Relaxed structures: LiAgMoO4

In LiAgMoO4, every Mo atom was replaced by Cr or W. Each began in the structure of LiAgMoO4, and the atoms and the lattice relaxed within its symmetry.

LiAgMoO4 (I-4), relaxed in mBEEF (VASP):
{"group": "I-4", "cell": {"a": 5.123, "c": 8.552}, "sites": [["Ag", "2b", 0, 0, 0.5], ["Li", "2a", 0, 0, 0], ["Mo", "2d", 0, 0.5, 0.75], ["O", "8g", 0.1587, 0.27, 0.8712]]}

LiAgCrO4 (I-4), relaxed in mBEEF (VASP):
{"group": "I-4", "cell": {"a": 5.044, "c": 8.158}, "sites": [["Ag", "2b", 0, 0, 0.5], ["Cr", "2d", 0, 0.5, 0.75], ["Li", "2a", 0, 0, 0], ["O", "8g", 0.1534, 0.2807, 0.8679]]}

LiAgWO4 (I-4), relaxed in mBEEF (VASP):
{"group": "I-4", "cell": {"a": 5.149, "c": 8.565}, "sites": [["Ag", "2b", 0, 0, 0.5], ["Li", "2a", 0, 0, 0], ["O", "8g", 0.1584, 0.2681, 0.8718], ["W", "2d", 0, 0.5, 0.75]]}

LiAgCrO4 (I-4), held on the lattice of LiAgMoO4, relaxed in PBEsol (VASP):
{"group": "I-4", "cell": {"a": 5.025, "c": 8.532}, "sites": [["Ag", "2b", 0, 0, 0.5], ["Cr", "2d", 0, 0.5, 0.75], ["Li", "2a", 0, 0, 0], ["O", "8g", 0.1645, 0.2897, 0.8649]]}

LiAgCrO4 (I-4), held on the lattice of LiAgMoO4, relaxed in mBEEF (VASP):
{"group": "I-4", "cell": {"a": 5.124, "c": 8.549}, "sites": [["Ag", "2b", 0, 0, 0.5], ["Cr", "2d", 0, 0.5, 0.75], ["Li", "2a", 0, 0, 0], ["O", "8g", 0.149, 0.2849, 0.8648]]}
